Relaxed structures: Ti5TaAl2C4

One point defect at a time was put into Ti5TaAl2C4: Ti vacancy (site 1 of 3); Al-on-Ti antisite (site 2 of 3); Ti vacancy (site 3 of 3). The perfect cell has 48 atoms. Its lattice was held, and the atoms relaxed.

A neutral Ti vacancy (site 1 of 3) in Ti5TaAl2C4 (P-3m1), 48-atom cell, relaxed in r2SCAN:
{"group": "P3m1", "cell": {"a": 6.172, "c": 18.643}, "sites": [["Al", "1b", "1/3", "2/3", 0.2495], ["Al", "1b", "1/3", "2/3", 0.7507], ["Al", "3d", 0.3317, 0.1659, 0.2494], ["Al", "3d", 0.3346, 0.1673, 0.7508], ["C", "1a", 0, 0, 0.5707], ["C", "1a", 0, 0, 0.9301], ["C", "1c", "2/3", "1/3", 0.0682], ["C", "1c", "2/3", "1/3", 0.4276], ["C", "3d", 0.0001, 0.5, 0.9301], ["C", "3d", 0.1667, 0.3334, 0.0687], ["C", "3d", 0.1698, 0.3396, 0.4304], ["C", "3d", 0.5001, 0.0001, 0.572], ["Ta", "1b", "1/3", "2/3", 0.5029], ["Ta", "3d", 0.328, 0.164, 0.4984], ["Ti", "1a", 0, 0, 0.126], ["Ti", "1b", "1/3", "2/3", 0.9996], ["Ti", "1c", "2/3", "1/3", 0.6296], ["Ti", "1c", "2/3", "1/3", 0.8729], ["Ti", "3d", 0.0061, 0.5031, 0.3721], ["Ti", "3d", 0.1654, 0.3307, 0.6305], ["Ti", "3d", 0.1668, 0.3335, 0.8729], ["Ti", "3d", 0.3335, 0.1667, 0.9995], ["Ti", "3d", 0.5003, 0.0005, 0.126]]}

A neutral Ti vacancy (site 1 of 3) in Ti5TaAl2C4 (P-3m1), 48-atom cell, relaxed in PBEsol:
{"group": "P3m1", "cell": {"a": 6.14, "c": 18.508}, "sites": [["Al", "1b", "1/3", "2/3", 0.2493], ["Al", "1b", "1/3", "2/3", 0.7509], ["Al", "3d", 0.3318, 0.1659, 0.2492], ["Al", "3d", 0.3346, 0.1673, 0.751], ["C", "1a", 0, 0, 0.5709], ["C", "1a", 0, 0, 0.9305], ["C", "1c", "2/3", "1/3", 0.0681], ["C", "1c", "2/3", "1/3", 0.4274], ["C", "3d", 0, 0.5, 0.9305], ["C", "3d", 0.0001, 0.5, 0.572], ["C", "3d", 0.1667, 0.3334, 0.0685], ["C", "3d", 0.1687, 0.3375, 0.4295], ["Ta", "1b", "1/3", "2/3", 0.5027], ["Ta", "3d", 0.3288, 0.1644, 0.4985], ["Ti", "1a", 0, 0, 0.1258], ["Ti", "1b", "1/3", "2/3", 0.9997], ["Ti", "1c", "2/3", "1/3", 0.6296], ["Ti", "1c", "2/3", "1/3", 0.8733], ["Ti", "3d", 0.0064, 0.5032, 0.3721], ["Ti", "3d", 0.1655, 0.331, 0.6305], ["Ti", "3d", 0.1667, 0.3335, 0.8733], ["Ti", "3d", 0.3335, 0.1668, 0.9996], ["Ti", "3d", 0.5001, 0.0003, 0.1259]]}

A neutral Al-on-Ti antisite (site 2 of 3) in Ti5TaAl2C4 (P-3m1), 48-atom cell, relaxed in r2SCAN:
{"group": "P3m1", "cell": {"a": 6.172, "c": 18.643}, "sites": [["Al", "1a", 0, 0, 0.2487], ["Al", "1a", 0, 0, 0.7513], ["Al", "1b", "1/3", "2/3", 0.8761], ["Al", "3d", 0.0007, 0.5003, 0.2487], ["Al", "3d", 0.0032, 0.5016, 0.7506], ["C", "1b", "1/3", "2/3", 0.0685], ["C", "1b", "1/3", "2/3", 0.4279], ["C", "1c", "2/3", "1/3", 0.5718], ["C", "1c", "2/3", "1/3", 0.9304], ["C", "3d", 0.1645, 0.3291, 0.9312], ["C", "3d", 0.1665, 0.3329, 0.5719], ["C", "3d", 0.3334, 0.1667, 0.0695], ["C", "3d", 0.3335, 0.1668, 0.4279], ["Ta", "1a", 0, 0, 0.5], ["Ta", "3d", 0.5001, 0.0003, 0.4999], ["Ti", "1a", 0, 0, 0.9999], ["Ti", "1b", "1/3", "2/3", 0.6296], ["Ti", "1c", "2/3", "1/3", 0.1267], ["Ti", "1c", "2/3", "1/3", 0.3696], ["Ti", "3d", 0.0017, 0.5009, 0.9997], ["Ti", "3d", 0.1666, 0.3332, 0.3697], ["Ti", "3d", 0.1673, 0.3345, 0.1269], ["Ti", "3d", 0.3326, 0.1663, 0.8736], ["Ti", "3d", 0.3334, 0.1667, 0.6303]]}

A neutral Al-on-Ti antisite (site 2 of 3) in Ti5TaAl2C4 (P-3m1), 48-atom cell, relaxed in PBEsol:
{"group": "P3m1", "cell": {"a": 6.14, "c": 18.508}, "sites": [["Al", "1a", 0, 0, 0.8758], ["Al", "1c", "2/3", "1/3", 0.2485], ["Al", "1c", "2/3", "1/3", 0.7515], ["Al", "3d", 0.166, 0.332, 0.7506], ["Al", "3d", 0.1664, 0.3328, 0.2486], ["C", "1a", 0, 0, 0.0684], ["C", "1a", 0, 0, 0.4277], ["C", "1b", "1/3", "2/3", 0.5719], ["C", "1b", "1/3", "2/3", 0.9309], ["C", "3d", 0.0001, 0.5001, 0.0694], ["C", "3d", 0.0002, 0.5001, 0.4276], ["C", "3d", 0.3337, 0.1669, 0.572], ["C", "3d", 0.3381, 0.169, 0.9315], ["Ta", "1c", "2/3", "1/3", 0.5], ["Ta", "3d", 0.1668, 0.3336, 0.4998], ["Ti", "1a", 0, 0, 0.6295], ["Ti", "1b", "1/3", "2/3", 0.1265], ["Ti", "1b", "1/3", "2/3", 0.3696], ["Ti", "1c", "2/3", "1/3", 0.0001], ["Ti", "3d", 0.1658, 0.3316, 0.9998], ["Ti", "3d", 0.332, 0.166, 0.1268], ["Ti", "3d", 0.3334, 0.1667, 0.3697], ["Ti", "3d", 0.5, 0, 0.6301], ["Ti", "3d", 0.5004, 0.0008, 0.874]]}

A neutral Ti vacancy (site 3 of 3) in Ti5TaAl2C4 (P-3m1), 48-atom cell, relaxed in r2SCAN:
{"group": "P-3m1", "cell": {"a": 6.172, "c": 18.643}, "sites": [["Al", "2c", 0, 0, 0.2485], ["Al", "6i", 0.0073, 0.5036, 0.2494], ["C", "2d", "1/3", "2/3", 0.0676], ["C", "2d", "1/3", "2/3", 0.4284], ["C", "6i", 0.1668, 0.3337, 0.5719], ["C", "6i", 0.173, 0.346, 0.9273], ["Ta", "1b", 0, 0, 0.5], ["Ta", "3f", 0, 0.5, 0.5], ["Ti", "2d", "1/3", "2/3", 0.6307], ["Ti", "2d", "1/3", "2/3", 0.8707], ["Ti", "3e", 0, 0.5, 0], ["Ti", "6i", 0.163, 0.326, 0.1234], ["Ti", "6i", 0.1668, 0.3336, 0.37]]}

A neutral Ti vacancy (site 3 of 3) in Ti5TaAl2C4 (P-3m1), 48-atom cell, relaxed in PBEsol:
{"group": "P-3m1", "cell": {"a": 6.14, "c": 18.508}, "sites": [["Al", "2c", 0, 0, 0.2481], ["Al", "6i", 0.0058, 0.5029, 0.249], ["C", "2d", "1/3", "2/3", 0.0676], ["C", "2d", "1/3", "2/3", 0.4282], ["C", "6i", 0.1668, 0.3336, 0.5721], ["C", "6i", 0.1725, 0.3451, 0.928], ["Ta", "1b", 0, 0, 0.5], ["Ta", "3f", 0, 0.5, 0.5], ["Ti", "2d", "1/3", "2/3", 0.6307], ["Ti", "2d", "1/3", "2/3", 0.8713], ["Ti", "3e", 0, 0.5, 0], ["Ti", "6i", 0.1631, 0.3262, 0.1232], ["Ti", "6i", 0.1668, 0.3335, 0.37]]}
